Magnetic moments of BaLaCrO4 (Cmcm)

The starting structure is that of SrLaCoO4 (Pbcn), with Co replaced by Cr, and Sr replaced by Ba.

VASP relaxed the atoms and the lattice in PBE+U, with PBE PAW potentials (O, Cr_pv, Ba_sv_GW, La), a 520 eV cutoff, Gaussian smearing of 0.05 eV, U = 3.7 eV on Cr d and 4×2×4 k-points along the computed cell's own vectors. r2SCAN was run once at that geometry, with no U, from the same starting spins. Its potential for Cr has the 3p shell in the core. The spins are collinear and spin–orbit coupling is left out, so no moment has an orbital part. An atom's moment is the part within a sphere round it, so the atoms' moments needn't add up to the cell's. In a test, such moments on V to Ni lay typically 0.2 to 0.4 μB from measured ordered moments. In a test, a search of spin orders like the one below ended with antiparallel spins for three in four known antiferromagnets, and with parallel ones for seven in eight ferromagnets.

Computing times, on virtual CPUs of a shared Intel Xeon server
Method | k-points | Work | Runs | Total CPU time
PBE+U (VASP) | 4×2×4 | 1 cell of 28 atoms, relaxed | 7 | 8.4 h
r2SCAN (VASP) | 4×2×4 | 1 cell of 28 atoms, fixed geometry | 1 | 2.4 h
A total includes any relaxation, mostly from another method's geometry, and further runs for band edges, spin states, other properties or references, whose cells and meshes can differ.

A machine-learned potential finds that the relaxed structure, once disturbed, distorts and gains about 9 meV per atom or more. The PBE+U formation energy is against the pure elements, each relaxed by the same method but with no U on Cr. It includes the fitted corrections of Wang et al. (2021) that the Materials Project uses: −0.687 eV for each O and −1.999 eV for each Cr. In a test on known compounds, such values lay typically 0.05 eV per atom from measured enthalpies, and over 0.18 in one case of ten. It doesn't show whether the crystal is stable against other compounds.

Property | Method and value
Net spin moment of the 28-atom cell | PBE+U gives 0.00 μB, r2SCAN gives 0.00 μB
Formation energy | PBE+U gives −3.103 eV/atom
Volume | PBE+U gives 14.49 Å³ per atom

In PBE+U the state given has antiparallel spins that cancel, and a gap at the computed k-points. Its spins started with sizes of 4 μB on Cr. The crystal was first relaxed from a start with parallel spins, and two other patterns of signs were then tried at that geometry. The lower lay 68 meV per atom of Cr below the first state, so it was relaxed in its turn and is the one given. The first had parallel spins, with a net moment of 12.00 μB for this cell. An order that wasn't tried may lie lower. The relaxation kept the symmetry of the atoms and their starting spins. Any distortions of under 0.02 Å were then averaged out. The crystal started in the space group Pbcn and ended in Cmcm. That change may belong to this one state at 0 K, and need not be seen in a sample.

The crystal is orthorhombic (Cmcm). Its 28-atom cell in fractional coordinates:
a, b, c = 5.607, 12.826, 5.643 Å; α, β, γ = 90°, 90°, 90°
O 0.5 0.4271 0.75
O 0 0.9271 0.75
O 0.5 0.5729 0.25
O 0 0.0729 0.25
O 0 0.4037 0.25
O 0.5 0.9037 0.25
O 0 0.5963 0.75
O 0.5 0.0963 0.75
O 0.25 0.75 0
O 0.75 0.25 0
O 0.75 0.75 0.5
O 0.25 0.25 0.5
O 0.25 0.75 0.5
O 0.75 0.25 0.5
O 0.75 0.75 0
O 0.25 0.25 0
Cr 0.5 0.7493 0.25
Cr 0.5 0.2507 0.75
Cr 0 0.2493 0.25
Cr 0 0.7507 0.75
Ba 0 0.6015 0.25
Ba 0.5 0.1015 0.25
Ba 0 0.3985 0.75
Ba 0.5 0.8985 0.75
La 0.5 0.615 0.75
La 0 0.115 0.75
La 0.5 0.385 0.25
La 0 0.885 0.25

Spin moments in μB, in the same order of atoms:
PBE+U: −0.02 0.02 −0.02 0.02 0.03 −0.03 0.03 −0.03 0.00 0.00 0.00 0.00 0.00 0.00 0.00 0.00 2.88 2.88 −2.88 −2.88 0.00 0.00 0.00 0.00 0.00 0.00 0.00 0.00
r2SCAN: −0.01 0.01 −0.01 0.01 0.01 −0.01 0.01 −0.01 0.00 0.00 0.00 0.00 0.00 0.00 0.00 0.00 2.78 2.78 −2.78 −2.78 0.00 0.00 0.00 0.00 0.00 0.00 0.00 0.00